Relaxed structures: LaAl3

In LaAl3, every Al atom was replaced by Mg or Zn. Each began in the structure of LaAl3, and the atoms and the lattice relaxed within its symmetry.

LaAl3 (P63/mmc), relaxed in r2SCAN (our DFT code):
{"group": "P6_3/mmc", "cell": {"a": 6.718, "c": 4.596}, "sites": [["Al", "6h", 0.1357, 0.2714, 0.75], ["La", "2c", "1/3", "2/3", 0.25]]}

LaAl3 (P63/mmc), relaxed in optB88-vdW (VASP):
{"group": "P6_3/mmc", "cell": {"a": 6.707, "c": 4.619}, "sites": [["Al", "6h", 0.1377, 0.2753, 0.75], ["La", "2c", "1/3", "2/3", 0.25]]}

LaMg3 (P63/mmc), relaxed in optB88-vdW (VASP):
{"group": "P6_3/mmc", "cell": {"a": 6.922, "c": 5.242}, "sites": [["La", "2c", "1/3", "2/3", 0.25], ["Mg", "6h", 0.1603, 0.3207, 0.75]]}

LaZn3 (P63/mmc), relaxed in r2SCAN (our DFT code) (doubtful: two programs disagree under PBEsol):
{"group": "P6_3/mmc", "cell": {"a": 6.753, "c": 4.286}, "sites": [["La", "2c", "1/3", "2/3", 0.25], ["Zn", "6h", 0.1335, 0.267, 0.75]]}

LaZn3 (P63/mmc), relaxed in PBEsol (our DFT code) (doubtful: two programs disagree under PBEsol):
{"group": "P6_3/mmc", "cell": {"a": 6.621, "c": 4.284}, "sites": [["La", "2c", "1/3", "2/3", 0.25], ["Zn", "6h", 0.1367, 0.2734, 0.75]]}

LaZn3 (P63/mmc), relaxed in optB88-vdW (VASP):
{"group": "P6_3/mmc", "cell": {"a": 6.702, "c": 4.394}, "sites": [["La", "2c", "1/3", "2/3", 0.25], ["Zn", "6h", 0.1398, 0.2795, 0.75]]}

LaZn3 (P63/mmc), held on the lattice of LaAl3, relaxed in r2SCAN (our DFT code):
{"group": "P6_3/mmc", "cell": {"a": 6.719, "c": 4.595}, "sites": [["La", "2c", "1/3", "2/3", 0.25], ["Zn", "6h", 0.1362, 0.2724, 0.75]]}

LaZn3 (P63/mmc), held on the lattice of LaAl3, relaxed in PBEsol (our DFT code):
{"group": "P6_3/mmc", "cell": {"a": 6.6, "c": 4.598}, "sites": [["La", "2c", "1/3", "2/3", 0.25], ["Zn", "6h", 0.1392, 0.2785, 0.75]]}

LaZn3 (P63/mmc), held on the lattice of LaAl3, relaxed in optB88-vdW (VASP):
{"group": "P6_3/mmc", "cell": {"a": 6.706, "c": 4.619}, "sites": [["La", "2c", "1/3", "2/3", 0.25], ["Zn", "6h", 0.142, 0.284, 0.75]]}
